Crystal record: InAlSn4C2 (P-6m2)

This crystal was derived from InAlSn4N2 (P-6m2; itself made from Ti2AlN by substitution) by replacing N by C.

How was it computed?
Structure relaxed by PBEsol in a DFT program. Relaxed separately: the machine-learned potential SevenNet-0 and r2SCAN.

Computing times, on virtual CPUs of a shared Intel Xeon (Granite Rapids) server
Method | k-points | One run
PBEsol | 14×14×2 | 2 min on 1 CPU
r2SCAN | 14×14×2 | 76 s on 1 CPU
SevenNet-0 | n/a | under 1 s on 1 CPU
One run is the wall time to compute the 8-atom cell from scratch, at fixed geometry with those k-points, plus any analysis of its bands, orbitals and charges, which differs between methods.

A machine-learned potential finds that this structure, once disturbed, distorts and gains at least 6 meV per atom. The density of states is a broadened average over interpolated bands, and can be 20% or more from the value at the Fermi level itself. The formation energy's elemental references include diamond-cubic C.

Where are the atoms?
The crystal is hexagonal (P-6m2). Its primitive cell in extended XYZ format, in Å:
8
Lattice="3.3894 0 0 -1.6947 2.9353 0 0 0 15.5677" pbc="T T T"
C 1.695 0.978 11.287
C 1.695 0.978 4.281
Al 0 0 7.784
In 0 1.957 0
Sn 0 0 12.755
Sn 0 1.957 5.552
Sn 0 1.957 10.016
Sn 0 0 2.813

What does the calculation predict?
Property | PBEsol | SevenNet-0 | r2SCAN
Formation energy (eV/atom) | 0.639 | 0.735 | n/a
Volume per atom (Å³) | 19.36 | 21.36 | 19.87
Density of states at E_F (states/eV per atom) | 0.32 | n/a | 0.34

It has no band gap in PBEsol.

What is known of its stability?
At 0 K, SevenNet-0 finds a vibration that is very soft or unstable. In PBEsol it is unstable against its elements.